Relaxed structures: Si3N4

In Si3N4, one N atom in 16 (site 4 of 4) was replaced by C, O or Ge. All runs used one cell of 28 atoms, in which the atoms and the lattice relaxed.

O substituting for N (site 4 of 4) in Si3N4 (P31c), 1 in 16, spin-polarized, relaxed in PBEsol (VASP):
{"group": "P3", "cell": {"a": 7.8, "c": 5.644}, "sites": [["N", "1b", "1/3", "2/3", 0.4899], ["N", "1b", "1/3", "2/3", 0.9896], ["N", "1c", "2/3", "1/3", 0.1416], ["N", "3d", 0.0146, 0.3515, 0.2346], ["N", "3d", 0.0197, 0.3457, 0.7326], ["N", "3d", 0.287, 0.2754, 0.9692], ["N", "3d", 0.3751, 0.3215, 0.4664], ["O", "1a", 0, 0, 0.648], ["Si", "3d", 0.0821, 0.5017, 0.4874], ["Si", "3d", 0.1679, 0.4146, 0.9888], ["Si", "3d", 0.2612, 0.1609, 0.6991], ["Si", "3d", 0.4155, 0.2359, 0.1961]]}

Ge substituting for N (site 4 of 4) in Si3N4 (P31c), 1 in 16, spin-polarized, relaxed in PBEsol (VASP):
{"group": "P3", "cell": {"a": 7.917, "c": 5.644}, "sites": [["Ge", "1a", 0, 0, 0.484], ["N", "1b", "1/3", "2/3", 0.0028], ["N", "1b", "1/3", "2/3", 0.508], ["N", "1c", "2/3", "1/3", 0.8813], ["N", "3d", 0.0157, 0.671, 0.7608], ["N", "3d", 0.0165, 0.6608, 0.2504], ["N", "3d", 0.2954, 0.0127, 0.0239], ["N", "3d", 0.4207, 0.0802, 0.5262], ["Si", "3d", 0.0807, 0.5881, 0.5079], ["Si", "3d", 0.1692, 0.7557, 0.0064], ["Si", "3d", 0.288, 0.1126, 0.2999], ["Si", "3d", 0.4229, 0.1846, 0.8017]]}
